Relaxed structures: MnSb

In MnSb, the spins of the Mn atoms were started parallel, alternating in sign from one plane of Mn to the next, or absent. The atoms, the lattice and the sizes of the moments relaxed in each state.

MnSb (P63/mmc), spins ferromagnetic, relaxed in PBE (GPAW):
{"group": "P6_3/mmc", "cell": {"a": 4.085, "c": 5.581}, "sites": [["Mn", "2a", 0, 0, 0], ["Sb", "2c", "1/3", "2/3", 0.25]]}

MnSb (P63/mmc), spins alternating (0001) planes, relaxed in PBE (GPAW) (doubtful):
{"group": "P6_3/mmc", "cell": {"a": 4.039, "c": 5.662}, "sites": [["Mn", "2a", 0, 0, 0], ["Sb", "2c", "1/3", "2/3", 0.25]]}

MnSb (started in P63/mmc), spins alternating (10-10) planes, relaxed in PBE (GPAW):
{"group": "Cmcm", "cell": {"a": 3.994, "b": 7.095, "c": 5.512}, "sites": [["Mn", "4a", 0, 0, 0], ["Sb", "4c", 0, 0.3314, 0.25]]}

MnSb (P63/mmc), no spin, relaxed in PBE (GPAW):
{"group": "P6_3/mmc", "cell": {"a": 4.11, "c": 4.815}, "sites": [["Mn", "2a", 0, 0, 0], ["Sb", "2c", "1/3", "2/3", 0.25]]}
